Relaxed structures: Ca2CrTaO6

One point defect at a time was put into Ca2CrTaO6: Ca vacancy; Cr-on-Ca antisite; Cr vacancy. The perfect cell has 40 atoms. Its lattice was held, and the atoms relaxed.

A neutral Ca vacancy in Ca2CrTaO6 (C2/m), 40-atom cell, spin-polarized, not the ground state, relaxed in r2SCAN:
39
Lattice="3.1649 5.4778 -4.4727 3.1649 -5.4778 -4.4727 -9.4183 0 0.0063" pbc="T T T"
Ca 3.208 0 -7.897
O -1.754 0 -7.569
Ta -4.634 -2.68 -6.681
Ta -0.048 0 -6.677
Ta -4.634 2.68 -6.681
O -2.83 -2.846 -5.941
O 1.863 0 -5.946
O -2.83 2.846 -5.941
Ca 1.58 -2.747 -5.557
Ca 1.58 2.747 -5.557
O -5.187 -4.128 -5.395
O -0.482 -4.129 -5.363
O -5.311 -1.427 -5.373
O -0.456 -1.41 -5.388
O -5.311 1.427 -5.373
O -0.456 1.41 -5.388
O -5.187 4.128 -5.395
O -0.482 4.129 -5.363
Cr -1.537 -2.763 -4.461
Cr 3.136 0 -4.488
Cr -1.537 2.763 -4.461
O 2.117 -4.099 -3.594
O 2.076 -1.356 -3.559
O 2.076 1.356 -3.559
O 2.117 4.099 -3.594
O -2.594 -4.11 -3.543
O -2.594 4.11 -3.543
Ca -4.655 -2.724 -3.419
O -2.572 -1.458 -3.441
Ca 0.066 0 -3.403
O -2.572 1.458 -3.441
Ca -4.655 2.724 -3.419
O -0.232 -2.749 -3.015
O -4.977 0 -3.005
O -0.232 2.749 -3.015
Ta -3.121 0 -2.312
O -1.278 0 -1.461
Ca -6.3 0 -1.047
Cr -9.401 0 0

A neutral Ca vacancy in Ca2CrTaO6 (C2/m), 40-atom cell, spin-polarized, not the ground state, relaxed in PBEsol:
39
Lattice="3.1488 5.4505 -4.4547 3.1488 -5.4505 -4.4547 -9.3656 0 0.0096" pbc="T T T"
Ca 3.192 0 -7.858
O -1.747 0 -7.534
Ta -0.046 0 -6.654
Ta -4.607 -2.67 -6.649
Ta -4.607 2.67 -6.649
O -2.802 -2.83 -5.913
O 1.853 0 -5.925
O -2.802 2.83 -5.913
Ca 1.574 -2.719 -5.53
Ca 1.574 2.719 -5.53
O -5.159 -4.106 -5.362
O -0.456 -1.41 -5.358
O -0.456 1.41 -5.358
O -5.159 4.106 -5.362
O -0.474 -4.101 -5.332
O -5.281 -1.408 -5.34
O -5.281 1.408 -5.34
O -0.474 4.101 -5.332
Cr 3.126 0 -4.464
Cr -1.526 -2.747 -4.441
Cr -1.526 2.747 -4.441
O 2.105 -4.083 -3.586
O 2.105 4.083 -3.586
O -2.579 -4.084 -3.537
O 2.066 -1.343 -3.547
O 2.066 1.343 -3.547
O -2.579 4.084 -3.537
Ca -4.626 -2.715 -3.402
O -2.549 -1.455 -3.441
Ca 0.062 0 -3.404
O -2.549 1.455 -3.441
Ca -4.626 2.715 -3.402
O -0.239 -2.737 -3.001
O -4.949 0 -2.984
O -0.239 2.737 -3.001
Ta -3.099 0 -2.297
O -1.262 0 -1.47
Ca -6.268 0 -1.034
Cr -9.356 0 -0.001

A neutral Ca vacancy in Ca2CrTaO6 (C2/m), 40-atom cell, spin-polarized, not the ground state, relaxed in r2SCAN+rVV10:
39
Lattice="3.1603 5.4582 -4.4657 3.1603 -5.4582 -4.4657 -9.3912 0 0.0158" pbc="T T T"
Ca 3.205 0 -7.88
O -1.75 0 -7.539
Ta -4.613 -2.669 -6.66
Ta -0.043 0 -6.661
Ta -4.613 2.669 -6.66
O -2.809 -2.838 -5.927
O 1.867 0 -5.936
O -2.809 2.838 -5.927
Ca 1.581 -2.74 -5.547
Ca 1.581 2.74 -5.547
O -5.163 -4.113 -5.376
O -5.286 -1.417 -5.352
O -0.446 -1.408 -5.372
O -5.286 1.417 -5.352
O -0.446 1.408 -5.372
O -5.163 4.113 -5.376
O -0.472 -4.113 -5.35
O -0.472 4.113 -5.35
Cr 3.131 0 -4.481
Cr -1.528 -2.753 -4.449
Cr -1.528 2.753 -4.449
O 2.111 -4.085 -3.592
O 2.072 -1.351 -3.555
O 2.072 1.351 -3.555
O 2.111 4.085 -3.592
O -2.584 -4.095 -3.534
O -2.584 4.095 -3.534
Ca -4.64 -2.715 -3.405
O -2.564 -1.453 -3.437
Ca 0.066 0 -3.395
O -2.564 1.453 -3.437
Ca -4.64 2.715 -3.405
O -0.232 -2.74 -3.005
O -4.966 0 -2.991
O -0.232 2.74 -3.005
Ta -3.11 0 -2.305
O -1.27 0 -1.463
Ca -6.278 0 -1.04
Cr -9.375 0 0.009

A neutral Cr-on-Ca antisite in Ca2CrTaO6 (C2/m), 40-atom cell, spin-polarized, not the ground state, relaxed in r2SCAN:
40
Lattice="3.1649 5.4778 -4.4727 3.1649 -5.4778 -4.4727 -9.4183 0 0.0063" pbc="T T T"
Ca 3.236 0 -7.853
O -1.782 0 -7.473
Ta -0.017 0 -6.699
O -2.808 -2.87 -6.013
O 1.896 0 -5.992
O -2.808 2.87 -6.013
Ca 1.583 -2.702 -5.536
Ca 1.583 2.702 -5.536
O -5.179 -4.09 -5.38
O -0.408 -4.098 -5.378
O -0.411 -1.4 -5.385
O -5.063 -1.321 -5.363
O -5.063 1.321 -5.363
O -0.411 1.4 -5.385
O -5.179 4.09 -5.38
O -0.408 4.098 -5.378
Cr -3.526 0 -4.988
Cr -1.538 -2.74 -4.484
Cr 3.134 0 -4.466
Cr -1.538 2.74 -4.484
O -2.672 -1.333 -3.67
O -2.672 1.333 -3.67
O -2.619 -4.099 -3.561
O 2.07 -4.085 -3.618
O 2.055 -1.361 -3.596
O 2.055 1.361 -3.596
O -2.619 4.099 -3.561
O 2.07 4.085 -3.618
Ca 0.037 0 -3.457
Ca -4.641 -2.802 -3.419
Ca -4.641 2.802 -3.419
O -0.25 -2.747 -2.946
O -4.982 0 -2.923
O -0.25 2.747 -2.946
Ta -7.791 -2.744 -2.254
Ta -7.791 2.744 -2.254
Ta -3.131 0 -2.181
O -1.279 0 -1.563
Ca -6.34 0 -1.026
Cr -0.003 0 -0.009

A neutral Cr-on-Ca antisite in Ca2CrTaO6 (C2/m), 40-atom cell, spin-polarized, not the ground state, relaxed in PBEsol:
40
Lattice="3.1488 5.4505 -4.4547 3.1488 -5.4505 -4.4547 -9.3656 0 0.0096" pbc="T T T"
Ca 3.223 0 -7.828
O -1.777 0 -7.452
Ta -0.015 0 -6.67
O -2.778 -2.863 -5.984
O 1.896 0 -5.969
O -2.778 2.863 -5.984
Ca 1.577 -2.69 -5.508
Ca 1.577 2.69 -5.508
O -0.406 -1.4 -5.355
O -0.406 1.4 -5.355
O -5.151 -4.071 -5.349
O -0.401 -4.072 -5.348
O -5.027 -1.304 -5.326
O -5.027 1.304 -5.326
O -5.151 4.071 -5.349
O -0.401 4.072 -5.348
Cr -3.523 0 -4.933
Cr -1.525 -2.73 -4.465
Cr -1.525 2.73 -4.465
Cr 3.112 0 -4.445
O -2.656 -1.327 -3.671
O -2.656 1.327 -3.671
O -2.602 -4.073 -3.551
O 2.063 -4.072 -3.612
O 2.042 -1.351 -3.588
O 2.042 1.351 -3.588
O -2.602 4.073 -3.551
O 2.063 4.072 -3.612
Ca 0.036 0 -3.45
Ca -4.614 -2.792 -3.406
Ca -4.614 2.792 -3.406
O -0.256 -2.737 -2.934
O -4.97 0 -2.905
O -0.256 2.737 -2.934
Ta -7.744 -2.733 -2.24
Ta -3.113 0 -2.174
Ta -7.744 2.733 -2.24
O -1.259 0 -1.559
Ca -6.31 0 -1.011
Cr -0.003 0 -0.014

A neutral Cr-on-Ca antisite in Ca2CrTaO6 (C2/m), 40-atom cell, spin-polarized, not the ground state, relaxed in r2SCAN+rVV10:
40
Lattice="3.1603 5.4582 -4.4657 3.1603 -5.4582 -4.4657 -9.3912 0 0.0158" pbc="T T T"
Ca 3.23 0 -7.841
O -1.785 0 -7.436
Ta -0.012 0 -6.682
O -2.79 -2.862 -5.997
O 1.898 0 -5.982
O -2.79 2.862 -5.997
Ca 1.587 -2.694 -5.526
Ca 1.587 2.694 -5.526
O -5.157 -4.076 -5.358
O -0.401 -4.083 -5.365
O -0.401 -1.397 -5.368
O -0.401 1.397 -5.368
O -5.157 4.076 -5.358
O -0.401 4.083 -5.365
O -5.043 -1.316 -5.345
O -5.043 1.316 -5.345
Cr -3.498 0 -4.991
Cr -1.528 -2.732 -4.472
Cr 3.133 0 -4.46
Cr -1.528 2.732 -4.472
O -2.658 -1.33 -3.662
O -2.658 1.33 -3.662
O -2.612 -4.085 -3.552
O 2.063 -4.072 -3.614
O 2.054 -1.355 -3.591
O 2.054 1.355 -3.591
O -2.612 4.085 -3.552
O 2.063 4.072 -3.614
Ca -4.627 -2.787 -3.405
Ca 0.041 0 -3.447
Ca -4.627 2.787 -3.405
O -0.25 -2.736 -2.938
O -4.967 0 -2.913
O -0.25 2.736 -2.938
Ta -7.767 -2.734 -2.24
Ta -3.118 0 -2.178
Ta -7.767 2.734 -2.24
O -1.269 0 -1.559
Ca -6.318 0 -1.021
Cr -0.005 0 -0.007

A neutral Cr vacancy in Ca2CrTaO6 (C2/m), 40-atom cell, spin-polarized, not the ground state, relaxed in r2SCAN:
{"group": "C2/m", "cell": {"a": 10.959, "b": 10.956, "c": 9.418, "beta": 125.32}, "sites": [["Ca", "4i", 0.1079, 0, 0.7563], ["Ca", "4i", 0.1456, 0.5, 0.7782], ["Ca", "8j", 0.1106, 0.2208, 0.2303], ["Cr", "2b", 0, 0.5, 0], ["Cr", "4h", 0, 0.2476, 0.5], ["O", "4i", 0.1607, 0.5, 0.227], ["O", "4i", 0.1824, 0, 0.2794], ["O", "8j", 0.0929, 0.3717, 0.4377], ["O", "8j", 0.0953, 0.3755, 0.952], ["O", "8j", 0.1033, 0.1256, 0.4624], ["O", "8j", 0.1116, 0.125, 0.9573], ["O", "8j", 0.1677, 0.2532, 0.7459], ["Ta", "4e", 0.25, 0.25, 0], ["Ta", "4i", 0.2358, 0.5, 0.4841]]}

A neutral Cr vacancy in Ca2CrTaO6 (C2/m), 40-atom cell, spin-polarized, not the ground state, relaxed in PBEsol:
{"group": "C2/m", "cell": {"a": 10.91, "b": 10.901, "c": 9.366, "beta": 125.31}, "sites": [["Ca", "4i", 0.1087, 0, 0.7557], ["Ca", "4i", 0.1434, 0.5, 0.7763], ["Ca", "8j", 0.1103, 0.2207, 0.2307], ["Cr", "2b", 0, 0.5, 0], ["Cr", "4h", 0, 0.2505, 0.5], ["O", "4i", 0.1631, 0.5, 0.2304], ["O", "4i", 0.1828, 0, 0.2775], ["O", "8j", 0.0926, 0.3711, 0.4385], ["O", "8j", 0.0956, 0.375, 0.9524], ["O", "8j", 0.102, 0.1264, 0.461], ["O", "8j", 0.1101, 0.1243, 0.955], ["O", "8j", 0.1662, 0.255, 0.7431], ["Ta", "4e", 0.25, 0.25, 0], ["Ta", "4i", 0.2384, 0.5, 0.4841]]}

A neutral Cr vacancy in Ca2CrTaO6 (C2/m), 40-atom cell, spin-polarized, not the ground state, relaxed in r2SCAN+rVV10:
{"group": "C2/m", "cell": {"a": 10.942, "b": 10.916, "c": 9.391, "beta": 125.38}, "sites": [["Ca", "4i", 0.108, 0, 0.7562], ["Ca", "4i", 0.1457, 0.5, 0.7777], ["Ca", "8j", 0.1105, 0.221, 0.2299], ["Cr", "2b", 0, 0.5, 0], ["Cr", "4h", 0, 0.2477, 0.5], ["O", "4i", 0.1619, 0.5, 0.2276], ["O", "4i", 0.1814, 0, 0.2783], ["O", "8j", 0.0926, 0.3716, 0.4376], ["O", "8j", 0.0948, 0.3754, 0.9513], ["O", "8j", 0.1032, 0.1257, 0.4621], ["O", "8j", 0.1118, 0.1246, 0.9583], ["O", "8j", 0.1676, 0.2526, 0.7456], ["Ta", "4e", 0.25, 0.25, 0], ["Ta", "4i", 0.2361, 0.5, 0.4841]]}
